Computed properties of Cd2HgBeTe4 (Cm)

Cd2HgBeTe4 was modelled from Cd2HgZnTe4 (Cm; itself made from HgTe by substitution) by replacing Zn by Mg, then replacing Mg by Be.

Structure relaxed by HSE06 in the program VASP. Relaxed separately: r2SCAN (VASP) and the machine-learned potential PET-OMat-S.

Computing times, on virtual CPUs of a shared Intel Xeon server
Method | k-points | One run
HSE06 (VASP) | 4×4×2 | not given
r2SCAN (VASP) | 6×6×4 | not given
SCAN+rVV10 (VASP) | 6×6×4 | not given
GLLB-SC (GPAW) | 6×6×4 | 3.4 min on 2 CPUs
r2SCANh (VASP) | 4×4×2 | not given
PET-OMat-S | n/a | under 1 s on 1 CPU
One run is the wall time to compute the 8-atom cell from scratch, at fixed geometry with those k-points, plus any analysis of its bands, orbitals and charges, which differs between methods. Semilocal runs correct the energies, forces and stresses of HSE06 (VASP) for a coarse k-mesh, and a single run's time leaves them out.

Spin-orbit coupling is left out of the properties listed below, though the crystal holds Hg and Te. The HSE06 k-mesh is coarse, which can put its gap about 0.05 eV off.

The crystal is monoclinic (Cm). Its primitive cell in JSON:
{"lattice_angstrom": [[1.2466, -2.2242, 7.3095], [1.2466, 2.2242, 7.3095], [-7.7869, 0.0, 0.0405]], "species": ["Be", "Cd", "Cd", "Te", "Te", "Te", "Te", "Hg"], "fractional": [[0.7493, 0.7493, 0.2536], [0.0073, 0.0073, 0.0124], [0.2488, 0.2488, 0.7525], [0.1999, 0.1999, 0.0965], [0.6898, 0.6898, 0.5323], [0.9159, 0.9159, 0.3027], [0.4419, 0.4419, 0.8136], [0.4971, 0.4971, 0.4864]]}

At 0 K, PET-OMat-S finds no imaginary vibration in a supercell of 64 atoms.

Property | Method and value
Band gap (eV) | HSE06 gives 1.39, r2SCAN gives 1.00
Formation energy (eV/atom) | HSE06 gives −0.440, r2SCAN gives −0.404, PET-OMat-S gives −0.322
Volume per atom (Å³) | HSE06 gives 31.68, r2SCAN gives 31.80, PET-OMat-S gives 32.60
Bulk modulus (GPa) | PET-OMat-S gives 38
Harmonic-mean electron mass (m_e) | HSE06 gives 0.103, r2SCAN gives 0.093

In HSE06 the gap is direct; the valence edge is mainly Te p; the conduction edge is mainly Te s, Hg s and Cd s. PBEsol in the program VASP disagrees on the band gap, giving 0.59 eV.